Relaxed structures: In2Te2S

Films of In2Te2S with (010) faces were cut to different thicknesses. Each has the bulk's composition, and bare surfaces. Indices refer to the conventional cell of the ordered crystal (Cm). The in-plane lattice was held at the bulk's, and all atoms relaxed.

In2Te2S (Cm), relaxed in PBE:
{"group": "Cm", "cell": {"a": 14.334, "b": 4.262, "c": 6.188, "beta": 113.28}, "sites": [["In", "2a", 0.1687, 0, 0.3993], ["In", "2a", 0.3404, 0.5, 0.1005], ["S", "2a", 0.3342, 0, 0.3384], ["Te", "2a", 0.0035, 0, 0.9718], ["Te", "2a", 0.1533, 0.5, 0.6902]]}

The (010) surface of In2Te2S (Cm), 4.3 Å film, relaxed in PBE:
10
Lattice="13.177 0.0067 0 -0.2485 6.1833 0 0 0 15.1297" pbc="T T F"
Te 6.31 3.112 5.999
Te 11.074 3.434 6.181
In 8.563 4.378 6.877
S 2.005 3.357 7.004
In 4.245 4.286 7.359
In 10.958 1.198 7.77
S 8.718 0.269 8.125
In 2.099 1.283 8.253
Te 4.61 0.339 8.948
Te 13.022 0.024 9.131

The (010) surface of In2Te2S (Cm), 6.4 Å film, relaxed in PBE:
15
Lattice="13.177 0.0067 0 -0.2485 6.1833 0 0 0 17.2594" pbc="T T F"
Te 6.37 4.162 4.966
Te 10.556 2.632 6.131
S 2.388 2.959 6.453
In 8.515 4.342 6.683
In 4.247 4.449 6.678
Te 4.674 0.272 8.63
In 10.974 1.46 8.63
In 2.017 1.829 8.63
S 8.487 5.911 8.63
Te -0.179 6.047 8.63
In 8.515 4.342 10.576
In 4.247 4.449 10.581
S 2.388 2.959 10.806
Te 10.556 2.632 11.128
Te 6.37 4.162 12.293

The (010) surface of In2Te2S (Cm), 8.5 Å film, relaxed in PBE:
20
Lattice="13.177 0.0067 0 -0.2485 6.1833 0 0 0 19.3892" pbc="T T F"
Te 6.626 3.703 5.42
S 2.046 3.036 6.068
In 4.142 4.208 6.36
Te 10.568 3.146 6.772
In 8.124 4.092 7.768
Te 4.628 0.216 8.129
In 2.161 1.718 8.133
In 11.001 1.537 8.947
S 8.906 0.072 9.173
Te -0.022 6.13 9.213
Te 6.69 3.042 10.176
S 2.193 3.16 10.216
In 4.288 4.625 10.442
Te 11.092 3.311 11.26
In 8.625 4.813 11.256
In 1.66 0.997 11.622
Te 4.104 0.051 12.617
In 10.855 1.119 13.03
S 8.511 6.131 13.321
Te 0.162 0.608 13.969
